Crystal record: Cr2Rh3Pt4 (C2/m)

The starting structure is a calculated one from the Alexandria database (agm005653805).

How was it computed?
We optimised the atoms and lattice with plane-wave r2SCAN in our DFT code, keeping the symmetry. For comparison we relaxed it with PBEsol (our DFT code) and the machine-learned potential SevenNet-0.

Computing times, on virtual CPUs of a shared AMD EPYC server
Method | k-points | One run
r2SCAN (our DFT code) | 9×9×4 | 2.8 min on 2 CPUs
r2SCAN (VASP) | 9×9×4 | not given
PBEsol (our DFT code) | 9×9×4 | 2.2 min on 1 CPU
MGGAC (VASP) | 9×9×4 | not given
TM (VASP) | 9×9×4 | not given
r2SCAN (our DFT code, second run) | 9×9×4 | 97 s on 4 CPUs
SevenNet-0 | n/a | under 1 s on 1 CPU
PBEsol+DMFT (w2dynamics) | 10×10×4 | not given
One run is the wall time to compute the 9-atom cell from scratch, at fixed geometry with those k-points, plus any analysis of its bands, orbitals and charges, which differs between methods. DMFT's k-points and times are for primitive cells, which can have fewer atoms, and one run covers its bands and all the iterations of its loop.

r2SCAN tends to overstate a metal's moments. The density of states is a broadened average over interpolated bands, and can be 20% or more from the value at the Fermi level itself. Bulk Cr2Rh3Pt4 was computed with parallel spins. At its relaxed geometry under PBEsol, the lower of two antiparallel starts ends about 25 meV per magnetic atom lower, so the moment, gap and stability given are not the ground state's. That test may not hold for r2SCAN, which finds much larger moments.

Where are the atoms?
data_Cr2Rh3Pt4
_symmetry_space_group_name_H-M 'C2/m'
_symmetry_Int_Tables_number 12
_cell_length_a 8.63
_cell_length_b 3.877
_cell_length_c 8.171
_cell_angle_alpha 90
_cell_angle_beta 108.4
_cell_angle_gamma 90
loop_
_atom_site_label
_atom_site_fract_x
_atom_site_fract_y
_atom_site_fract_z
Cr1 0.6663 0 0.223
Rh1 0 0 0
Rh2 0.3338 0 0.4518
Pt1 0.0005 0 0.6684
Pt2 0.333 0 0.1101

What does the calculation predict?
Property | Method and value
Spin moment per atom (μB) | PBEsol gives 0.29
Volume per atom (Å³) | PBEsol gives 13.82, SevenNet-0 gives 14.54
Bulk modulus (GPa) | PBEsol gives 249, SevenNet-0 gives 223
Density of states at E_F (states/eV per atom) | PBEsol gives 1.21
Shear modulus (GPa) | PBEsol gives 141, SevenNet-0 gives 53

The hybrid HSE06 in our DFT code has no result, as its electronic state failed the program's own checks. Dynamical mean-field theory (PBEsol+DMFT in w2dynamics; U = 4.5 eV and J = 0.7 eV on Cr d; U = 4.5 eV and J = 0.67 eV on Rh d) describes the paramagnet at 600 K. Such results depend on U and J. The paramagnet is a bad metal, in which d electrons of Cr scatter too strongly to form quasiparticles, so it has no mass enhancement. It has unscreened d moments of up to 2.7 μB.

What is known of its stability?
At 0 K, PBEsol finds no imaginary vibration at the zone centre, though SevenNet-0 finds a vibration that is very soft or unstable.